Al2B4PN5 (C222)

This crystal was built from AlB2N3 (I-4m2; itself made from BN by substitution) by replacing 16.7% of the N by P in an ordered pattern.

r2SCAN: meta-GGA DFT (VASP), gave the structure
PBEsol: plane-wave DFT (GPAW), relaxed for itself
MACE-MPA-0: machine-learned potential, relaxed for itself

Computing times, on virtual CPUs of a shared server
Method | k-points | One run
r2SCAN (VASP) | 8×8×8 | not given
r2SCAN (GPAW) | 8×8×8 | 13 min on 8 CPUs
PBEsol (GPAW) | 8×8×8 | 4.4 min on 8 CPUs
r2SCAN+rVV10 (VASP) | 8×8×8 | not given
MACE-MPA-0 | n/a | under 1 s on 1 CPU
One run is the wall time to compute the 12-atom cell from scratch, at fixed geometry with those k-points, plus any analysis of its bands, orbitals and charges, which differs between methods.

The formation energy's elemental references include orthorhombic P.

data_Al2B4PN5
_symmetry_space_group_name_H-M 'C222'
_symmetry_Int_Tables_number 21
_cell_length_a 4.041
_cell_length_b 12.271
_cell_length_c 4.034
_cell_angle_alpha 90
_cell_angle_beta 90
_cell_angle_gamma 90
loop_
_atom_site_label
_atom_site_fract_x
_atom_site_fract_y
_atom_site_fract_z
B1 0.2263 0.083 0.7729
P1 0 0.5 0.5
N1 0 0 0
N2 0 0.1537 0.5
N3 0 0.344 0
Al1 0.25 0.25 0.2562

Al has 4 N at 1.84 to 1.85 Å; B has 3 N at 1.65 to 1.69 and 1 P at 1.86 Å.

Property | Method and value
Band gap (eV) | r2SCAN gives 2.51, PBEsol gives 1.80
Formation energy (eV/atom) | r2SCAN gives −0.872, PBEsol gives −0.794, MACE-MPA-0 gives −0.724
Volume per atom (Å³) | r2SCAN gives 8.33, PBEsol gives 8.31, MACE-MPA-0 gives 8.50
Bulk modulus (GPa) | MACE-MPA-0 gives 216
Harmonic-mean hole mass (m_e) | r2SCAN gives 0.67, PBEsol gives 0.65

In r2SCAN the gap is direct in this ordered cell; the valence edge is mainly N p and P p.

At 0 K, MACE-MPA-0 finds no imaginary vibration in a supercell of 48 atoms. Its r2SCAN energy of mixing from AlB2N3 and AlB2P3 in the I-4m2 structure is +166 meV/atom.